Computed properties of NbTa3O8 (R-3)

This crystal was derived from NbRu3O8 (R-3; itself made from RuO2 by substitution) by replacing Ru by Ta.

We optimised the atoms and lattice with plane-wave PBE in Quantum ESPRESSO, keeping the symmetry. For comparison we relaxed it with the machine-learned potential MACE-MPA-0.

Computing times, on virtual CPUs of a shared server
Method | k-points | One run
PBE (Quantum ESPRESSO) | 7×7×7 | 1.8 min on 8 CPUs
MACE-MPA-0 | n/a | under 1 s on 1 CPU
One run is the wall time to compute the 12-atom cell from scratch, at fixed geometry with those k-points, plus any analysis of its bands, orbitals and charges, which differs between methods.

A machine-learned potential finds that this structure, once disturbed, distorts and gains at least 117 meV per atom. The density of states is a broadened average over interpolated bands, and can be 20% or more from the value at the Fermi level itself.

data_NbTa3O8
_symmetry_space_group_name_H-M 'R-3'
_symmetry_Int_Tables_number 148
_cell_length_a 7.372
_cell_length_b 7.372
_cell_length_c 8.382
_cell_angle_alpha 90
_cell_angle_beta 90
_cell_angle_gamma 120
loop_
_atom_site_label
_atom_site_fract_x
_atom_site_fract_y
_atom_site_fract_z
O1 0.298 0.3901 0.0563
O2 0 0 0.1683
Nb1 0 0 0.5
Ta1 0 0.5 0.5

Method | Formation energy (eV/atom) | Volume per atom (Å³) | Bulk modulus (GPa) | Density of states within 0.4 eV of E_F (states/eV per atom)
PBE | −2.340 | 10.96 | n/a | 0.70
MACE-MPA-0 | n/a | 11.09 | 270 | n/a

It has no band gap in PBE, and the states at the Fermi level are mainly Ta d and Nb d.

At 0 K, MACE-MPA-0 finds it unstable, with imaginary vibration at the zone centre (down to 80i cm⁻¹).